Relaxed structures: FeMnAl2

In FeMnAl2, one Fe atom in 8 was replaced by Ni or Zn. All runs used one cell of 32 atoms, in which the atoms and the lattice relaxed.

Zn substituting for Fe in FeMnAl2 (P4/mmm), 1 in 8, spin-polarized, relaxed in r2SCAN (doubtful):
{"group": "I4/mmm", "cell": {"a": 8.275, "c": 12.268}, "sites": [["Al", "16n", 0, 0.253, 0.3866], ["Al", "16n", 0, 0.2622, 0.118], ["Fe", "2b", 0, 0, 0.5], ["Fe", "4c", 0, 0.5, 0], ["Fe", "8h", 0.2468, 0.2468, 0], ["Mn", "4d", 0, 0.5, 0.25], ["Mn", "4e", 0, 0, 0.2507], ["Mn", "8f", 0.25, 0.25, 0.25], ["Zn", "2a", 0, 0, 0]]}

Zn substituting for Fe in FeMnAl2 (P4/mmm), 1 in 8, spin-polarized, relaxed in PBEsol:
{"group": "I4/mmm", "cell": {"a": 8.032, "c": 12.055}, "sites": [["Al", "16n", 0, 0.2507, 0.3859], ["Al", "16n", 0, 0.2602, 0.1206], ["Fe", "2b", 0, 0, 0.5], ["Fe", "4c", 0, 0.5, 0], ["Fe", "8h", 0.2455, 0.2455, 0], ["Mn", "4d", 0, 0.5, 0.25], ["Mn", "4e", 0, 0, 0.2525], ["Mn", "8f", 0.25, 0.25, 0.25], ["Zn", "2a", 0, 0, 0]]}
